Monoclinic ScHfZr2N4 from first principles

The starting structure is a calculated one from the Alexandria database (agm004841549).

Structure relaxed by r2SCAN in our DFT code. Relaxed separately: the hybrid HSE06 (our DFT code), PBEsol (our DFT code) and the machine-learned potential PET-OMat-S.

Computing times, on virtual CPUs of a shared AMD EPYC server
Method | k-points | One run
r2SCAN (our DFT code) | 7×12×7 | 1.7 min on 1 CPU
PBEsol (our DFT code) | 7×12×7 | 54 s on 1 CPU
r2SCAN+SOC (our DFT code) | 7×12×7 | 86 s on 2 CPUs
r2SCAN-L (VASP) | 7×12×7 | not given
HISS (our DFT code) | 6×10×6 | 55 s on 4 CPUs
HSE06 (our DFT code) | 6×10×6 | 52 s on 4 CPUs
PET-OMat-S | n/a | under 1 s on 1 CPU
One run is the wall time to compute the 8-atom cell from scratch, at fixed geometry with those k-points, plus any analysis of its bands, orbitals and charges, which differs between methods.

HSE06 tends to make a metal's bands too wide and its moments too large, so a GGA is often nearer to measurement. The density of states is a broadened average over interpolated bands, and can be 20% or more from the value at the Fermi level itself.

Monoclinic, P2/m (No. 10), with a = 5.559 Å, b = 3.213 Å, c = 5.579 Å, β = 109.4°
N 2m (0.746, 0, 0.242), 2n (0.250, 1/2, 0.245)
Sc 1a (0, 0, 0)
Zr 1f (0, 1/2, 1/2), 1g (1/2, 0, 1/2)
Hf 1e (1/2, 1/2, 0)

Property | r2SCAN | HSE06 | PBEsol | PET-OMat-S
Formation energy (eV/atom) | −2.029 | −1.920 | −1.993 | −1.891
Volume per atom (Å³) | 11.75 | 11.63 | 11.51 | 11.84
Bulk modulus (GPa) | 255 | 262 | 259 | 230
Density of states at E_F (states/eV per atom) | 0.27 | 0.23 | 0.27 | n/a
Shear modulus (GPa) | 173 | 189 | 171 | 147
Debye temperature from elasticity (K) | 666 | 695 | 662 | 617
Highest phonon at Γ (cm⁻¹) | n/a | n/a | 552 | 530

It has no band gap in r2SCAN. It has none in HISS or HSE06 either.

At 0 K, PBEsol finds no imaginary vibration at the zone centre.